Relaxed structures: Ba3TaSn2O9

One point defect at a time was put into Ba3TaSn2O9: O vacancy (site 1 of 4); O vacancy (site 4 of 4); Ba vacancy (site 1 of 2). The perfect cell has 30 atoms. Its lattice was held, and the atoms relaxed.

Ba3TaSn2O9 (P2/m), relaxed in r2SCAN:
{"group": "P2/m", "cell": {"a": 5.937, "b": 4.146, "c": 9.413, "beta": 108.38}, "sites": [["Ba", "1e", 0.5, 0.5, 0], ["Ba", "2n", 0.1699, 0.5, 0.3401], ["O", "1b", 0, 0.5, 0], ["O", "1c", 0, 0, 0.5], ["O", "1g", 0.5, 0, 0.5], ["O", "2m", 0.1596, 0, 0.8452], ["O", "2m", 0.3139, 0, 0.1555], ["O", "2n", 0.3394, 0.5, 0.6787], ["Sn", "2m", 0.3342, 0, 0.6681], ["Ta", "1a", 0, 0, 0]]}

Ba3TaSn2O9 (P2/m), relaxed in PBEsol:
{"group": "P2/m", "cell": {"a": 5.913, "b": 4.133, "c": 9.382, "beta": 108.37}, "sites": [["Ba", "1e", 0.5, 0.5, 0], ["Ba", "2n", 0.1703, 0.5, 0.3409], ["O", "1b", 0, 0.5, 0], ["O", "1c", 0, 0, 0.5], ["O", "1g", 0.5, 0, 0.5], ["O", "2m", 0.1601, 0, 0.8452], ["O", "2m", 0.3144, 0, 0.1554], ["O", "2n", 0.3399, 0.5, 0.6797], ["Sn", "2m", 0.3345, 0, 0.6689], ["Ta", "1a", 0, 0, 0]]}

A neutral O vacancy (site 1 of 4) in Ba3TaSn2O9 (P2/m), 30-atom cell, relaxed in r2SCAN:
29
Lattice="5.9373 0 4.146 -5.9373 0 4.146 2.9687 -8.9325 0" pbc="T T T"
Ba 5.931 -8.93 2.073
O 3.11 -8.785 2.073
O 0.079 -6.052 2.073
Ba 2.974 -5.974 2.073
Ba -0.105 -3.07 2.073
O -1.342 -1.301 3.942
O -4.59 -1.298 3.952
Ta -2.97 -8.894 4.137
O -1.516 -7.471 4.105
O 1.515 -7.471 4.135
Sn 0.001 -6.018 4.143
Sn 5.938 -6.018 4.149
O -1.425 -4.563 4.088
Sn 2.965 -3.031 4.075
Ta 2.968 -8.894 4.155
O 4.421 -7.471 4.187
O 7.452 -7.471 4.157
O 4.513 -4.563 4.204
Sn -2.972 -3.031 4.217
O 1.423 -4.562 4.256
O 1.347 -1.298 4.34
O 4.596 -1.301 4.35
O 2.82 -8.828 6.219
O -0.075 -6.16 6.219
Ba 2.968 -5.904 6.219
Ba 0.097 -3.062 6.219
O 2.979 -2.985 6.219
Ba 2.974 -0.036 6.219
O 1.423 -4.562 8.182

A neutral O vacancy (site 1 of 4) in Ba3TaSn2O9 (P2/m), 30-atom cell, relaxed in PBEsol:
29
Lattice="5.9134 0 4.133 -5.9134 0 4.133 2.9567 -8.9042 0" pbc="T T T"
Ba 5.906 -8.878 2.067
O 3.112 -8.761 2.067
O 0.07 -6.018 2.067
Ba 2.961 -5.958 2.067
Ba -0.147 -3.07 2.067
O -4.563 -1.303 3.921
O -1.343 -1.309 3.917
Sn 2.951 -2.991 4.036
Ta 2.955 -8.866 4.143
O -1.515 -7.454 4.083
O 1.51 -7.457 4.107
Sn 0.001 -5.996 4.131
Sn 5.914 -5.996 4.135
O -1.425 -4.542 4.101
O 4.399 -7.454 4.183
O 7.423 -7.457 4.159
O 1.426 -4.544 4.248
O 4.488 -4.542 4.165
Sn -2.962 -2.991 4.23
O 1.351 -1.303 4.345
O 4.571 -1.309 4.349
O 2.791 -8.802 6.2
O -0.071 -6.181 6.2
Ba 2.96 -5.863 6.2
Ba 0.136 -3.056 6.2
O 2.976 -2.981 6.2
Ba 2.964 -0.039 6.2
O 1.426 -4.544 8.151
Ta 2.955 -8.866 8.256

A neutral O vacancy (site 4 of 4) in Ba3TaSn2O9 (P2/m), 30-atom cell, relaxed in r2SCAN:
{"group": "C2/m", "cell": {"a": 11.875, "b": 8.292, "c": 9.413, "beta": 108.38}, "sites": [["Ba", "4e", 0.25, 0.25, 0], ["Ba", "8j", 0.0911, 0.2579, 0.335], ["O", "2d", 0, 0.5, 0.5], ["O", "4g", 0, 0.252, 0], ["O", "4i", 0.0802, 0.5, 0.8425], ["O", "4i", 0.0914, 0, 0.8619], ["O", "4i", 0.1526, 0, 0.1672], ["O", "4i", 0.1569, 0.5, 0.1587], ["O", "4i", 0.2417, 0.5, 0.4991], ["O", "8j", 0.1764, 0.2609, 0.6864], ["Sn", "4i", 0.151, 0, 0.6564], ["Sn", "4i", 0.1669, 0.5, 0.6684], ["Ta", "2a", 0, 0, 0], ["Ta", "2b", 0, 0.5, 0]]}

A neutral O vacancy (site 4 of 4) in Ba3TaSn2O9 (P2/m), 30-atom cell, relaxed in PBEsol:
{"group": "C2/m", "cell": {"a": 11.827, "b": 8.266, "c": 9.382, "beta": 108.37}, "sites": [["Ba", "4e", 0.25, 0.25, 0], ["Ba", "8j", 0.0934, 0.2605, 0.3338], ["O", "2d", 0, 0.5, 0.5], ["O", "4g", 0, 0.2516, 0], ["O", "4i", 0.081, 0.5, 0.8429], ["O", "4i", 0.0936, 0, 0.8634], ["O", "4i", 0.1517, 0, 0.169], ["O", "4i", 0.1564, 0.5, 0.1593], ["O", "4i", 0.2431, 0.5, 0.4988], ["O", "8j", 0.1773, 0.2594, 0.6872], ["Sn", "4i", 0.1469, 0, 0.6545], ["Sn", "4i", 0.167, 0.5, 0.6685], ["Ta", "2a", 0, 0, 0], ["Ta", "2b", 0, 0.5, 0]]}

A neutral Ba vacancy (site 1 of 2) in Ba3TaSn2O9 (P2/m), 30-atom cell, relaxed in r2SCAN:
{"group": "C2/m", "cell": {"a": 11.875, "b": 8.292, "c": 9.413, "beta": 108.38}, "sites": [["Ba", "2b", 0, 0.5, 0], ["Ba", "4i", 0.1642, 0, 0.6644], ["Ba", "4i", 0.1675, 0.5, 0.6621], ["O", "4f", 0.25, 0.25, 0.5], ["O", "4h", 0, 0.2555, 0.5], ["O", "4i", 0.0823, 0.5, 0.3246], ["O", "4i", 0.0844, 0, 0.3433], ["O", "4i", 0.2462, 0.5, 0.0002], ["O", "8j", 0.0918, 0.2572, 0.837], ["O", "8j", 0.1733, 0.2565, 0.1629], ["Sn", "8j", 0.0816, 0.2476, 0.3267], ["Ta", "4e", 0.25, 0.25, 0]]}

A neutral Ba vacancy (site 1 of 2) in Ba3TaSn2O9 (P2/m), 30-atom cell, relaxed in PBEsol:
{"group": "C2/m", "cell": {"a": 11.827, "b": 8.266, "c": 9.382, "beta": 108.37}, "sites": [["Ba", "2b", 0, 0.5, 0], ["Ba", "4i", 0.1646, 0, 0.6643], ["Ba", "4i", 0.167, 0.5, 0.6617], ["O", "4f", 0.25, 0.25, 0.5], ["O", "4h", 0, 0.2589, 0.5], ["O", "4i", 0.0829, 0.5, 0.3233], ["O", "4i", 0.0841, 0, 0.3472], ["O", "4i", 0.2462, 0.5, 0.0005], ["O", "8j", 0.0919, 0.2578, 0.837], ["O", "8j", 0.1734, 0.2563, 0.1629], ["Sn", "8j", 0.0815, 0.2477, 0.3265], ["Ta", "4e", 0.25, 0.25, 0]]}
